Relaxed structures: CsRbSCl6

The Rb and Cs atoms of CsRbSCl6 were arranged in different patterns on the sites that they share. All patterns used one cell of 18 atoms with 4 of these sites, and the atoms and the lattice relaxed.

CsRbSCl6 (I-4m2), relaxed in PBEsol (Quantum ESPRESSO):
{"group": "I-4m2", "cell": {"a": 7.078, "c": 10.007}, "sites": [["Cl", "4e", 0, 0, 0.2315], ["Cl", "8g", 0.2314, 0.2314, 0], ["Cs", "2c", 0, 0.5, 0.25], ["Rb", "2d", 0, 0.5, 0.75], ["S", "2a", 0, 0, 0]]}
